Relaxed structures: ZrPd4Al3

Films of ZrPd4Al3 with (10-10) faces were cut to different thicknesses. Each has the bulk's composition, and bare surfaces. Indices refer to the conventional cell of the ordered crystal (R-3m). The in-plane lattice was held at the bulk's, and all atoms relaxed.

The (10-10) surface of ZrPd4Al3 (R-3m), 3.8 Å film, relaxed in PBEsol:
24
Lattice="22.535 0 0 0 4.3364 0 0 0 15.5046" pbc="T T F"
Al 18.214 2.168 6.139
Pd 15.675 2.168 6.297
Al 2.033 2.168 6.548
Pd 22.039 2.168 6.504
Zr 7.502 2.168 6.604
Pd 4.673 2.168 6.657
Al 13.073 2.168 6.907
Pd 17.824 0 7.381
Al 20.853 0 7.455
Pd 10.354 2.168 7.463
Pd 6.386 0 7.686
Pd 1.126 0 7.819
Al 3.756 0 7.752
Zr 15.023 0 7.752
Al 9.193 0 8.05
Pd 19.693 2.168 8.042
Pd 12.223 0 8.124
Al 16.974 2.168 8.597
Pd 2.839 2.168 8.847
Zr 0.01 2.168 8.901
Al 5.478 2.168 8.956
Pd 8.007 2.168 9.001
Pd 14.372 2.168 9.208
Al 11.833 2.168 9.366

The (10-10) surface of ZrPd4Al3 (R-3m), 5.0 Å film, relaxed in PBEsol:
32
Lattice="22.535 0 0 0 4.3364 0 0 0 16.7569" pbc="T T F"
Al 1.78 2.168 6.573
Pd 4.357 2.168 6.586
Pd 16.343 2.168 6.618
Al 13.405 2.168 6.722
Al 18.949 2.168 6.683
Pd 21.612 2.168 6.66
Pd 10.8 2.168 6.996
Zr 7.63 2.168 7.142
Al 3.415 0 7.377
Pd 6.003 0 7.408
Pd 0.844 0 7.462
Zr 15.24 0 7.607
Pd 18.057 0 7.569
Al 20.662 0 7.589
Pd 12.512 0 7.728
Al 9.776 0 7.826
Al 5.247 2.168 8.931
Pd 2.512 2.168 9.029
Zr 22.319 2.168 9.15
Al 16.896 2.168 9.168
Pd 19.502 2.168 9.188
Pd 9.021 2.168 9.349
Pd 14.179 2.168 9.295
Al 11.608 2.168 9.379
Zr 7.393 0 9.615
Pd 4.223 0 9.761
Al 1.618 0 10.035
Pd 15.946 0 10.097
Al 18.61 0 10.074
Pd 21.215 0 10.139
Pd 10.666 0 10.171
Al 13.243 0 10.184

The (10-10) surface of ZrPd4Al3 (R-3m), 6.3 Å film, relaxed in PBEsol:
40
Lattice="22.535 0 0 0 4.3364 0 0 0 18.0092" pbc="T T F"
Zr 7.525 2.168 6.499
Pd 16.131 2.168 6.488
Al 2.025 2.168 6.648
Al 13.19 2.168 6.584
Pd 10.476 2.168 6.703
Al 18.733 2.168 6.699
Pd 21.557 2.168 6.654
Pd 4.739 2.168 6.846
Al 9.449 0 7.644
Zr 15.01 0 7.559
Pd 1.162 0 7.711
Al 3.853 0 7.746
Al 20.627 0 7.688
Pd 6.592 0 7.758
Pd 12.229 0 7.765
Pd 17.906 0 7.765
Pd 8.661 2.168 8.901
Al 16.777 2.168 8.911
Zr 0 2.168 9.005
Pd 2.812 2.168 9.042
Al 11.268 2.168 9.005
Pd 19.723 2.168 8.967
Al 5.758 2.168 9.098
Pd 13.874 2.168 9.108
Pd 4.629 0 10.244
Pd 10.306 0 10.245
Al 1.908 0 10.322
Pd 15.943 0 10.252
Al 18.682 0 10.264
Pd 21.373 0 10.298
Al 13.086 0 10.366
Zr 7.525 0 10.451
Pd 17.796 2.168 11.163
Al 3.802 2.168 11.311
Pd 12.059 2.168 11.307
Pd 0.978 2.168 11.356
Al 9.345 2.168 11.425
Al 20.51 2.168 11.361
Pd 6.404 2.168 11.521
Zr 15.01 2.168 11.51
